Relaxed structures: V3S5

In V3S5, one V atom in 12 (site 2 of 4) was replaced by Hf or W. All runs used one cell of 32 atoms, in which the atoms and the lattice relaxed.

V3S5 (P-1), spin-polarized, relaxed in PBEsol:
{"group": "P-1", "cell": {"a": 5.533, "b": 6.629, "c": 7.76, "alpha": 108.78, "beta": 109.31, "gamma": 91.03}, "sites": [["S", "2i", 0.005, 0.967, 0.6886], ["S", "2i", 0.1855, 0.4555, 0.694], ["S", "2i", 0.2237, 0.347, 0.1144], ["S", "2i", 0.3793, 0.8456, 0.0823], ["S", "2i", 0.4017, 0.758, 0.5031], ["V", "1a", 0, 0, 0], ["V", "1e", 0.5, 0.5, 0], ["V", "2i", 0.0894, 0.6785, 0.1825], ["V", "2i", 0.3408, 0.1367, 0.6285]]}

Hf substituting for V (site 2 of 4) in V3S5 (P-1), 1 in 12, spin-polarized, relaxed in PBEsol:
32
Lattice="2.8925 -2.5626 6.94 -2.8046 4.0328 6.9353 -5.5344 -6.6509 -0.0102" pbc="T T T"
Hf -2.767 -3.325 -0.005
V 0 0 0
S -0.874 -0.587 2.128
S -1.72 -3.648 2.181
V -2.936 -1.669 2.855
S -3.644 -6.282 3.435
S -4.628 -3.046 3.556
V 0.136 -0.774 4.309
S -1.775 -2.148 4.831
S -0.884 1.19 4.805
V -2.731 -0.126 5.378
V -2.912 -6.663 5.577
S -3.596 1.982 6.139
S -3.645 -4.626 6.233
S -4.58 -1.425 6.189
S 0.928 -1.379 6.345
V -2.723 -2.59 6.933
V 0.044 0.735 6.938
S -6.375 -3.802 7.52
S -1.801 -0.555 7.632
S -1.851 -7.163 7.726
S -0.866 -3.756 7.676
V -2.535 1.483 8.288
V -2.716 -5.054 8.487
S -3.672 -3.032 9.034
S -4.562 -6.37 9.06
V -5.583 -4.406 9.556
S -0.818 -2.134 10.309
S -1.803 1.102 10.43
V -2.511 -3.512 11.011
S -4.572 -4.594 11.737
S -3.727 -1.533 11.684

W substituting for V (site 2 of 4) in V3S5 (P-1), 1 in 12, spin-polarized, relaxed in PBEsol:
32
Lattice="2.9307 -2.5729 6.8864 -2.7326 4.0973 6.8544 -5.4281 -6.663 -0.0796" pbc="T T T"
W -2.714 -3.332 -0.04
V 0 0 0
S -1.754 -3.818 2.124
S -0.84 -0.597 2.129
V -2.84 -1.865 2.513
S -3.435 -6.339 3.349
S -4.61 -2.897 3.398
V 0.24 -0.703 4.321
S -1.78 -1.967 4.703
S -0.847 1.219 4.767
V -2.574 -6.621 5.571
V -2.753 0.032 5.59
S -3.502 -4.589 6.04
S -3.599 2.101 6.028
S -4.536 -1.389 6.238
S 1.024 -1.321 6.316
V -2.615 -2.569 6.831
V 0.099 0.762 6.87
S -6.254 -3.818 7.346
S -0.694 -3.749 7.423
S -1.631 -7.24 7.633
S -1.728 -0.549 7.621
V -2.477 -5.171 8.071
V -2.656 1.482 8.09
S -4.383 -6.357 8.894
S -3.45 -3.172 8.958
V -5.47 -4.436 9.341
S -0.62 -2.241 10.263
S -1.795 1.2 10.312
V -2.39 -3.273 11.148
S -4.39 -4.541 11.532
S -3.476 -1.32 11.537
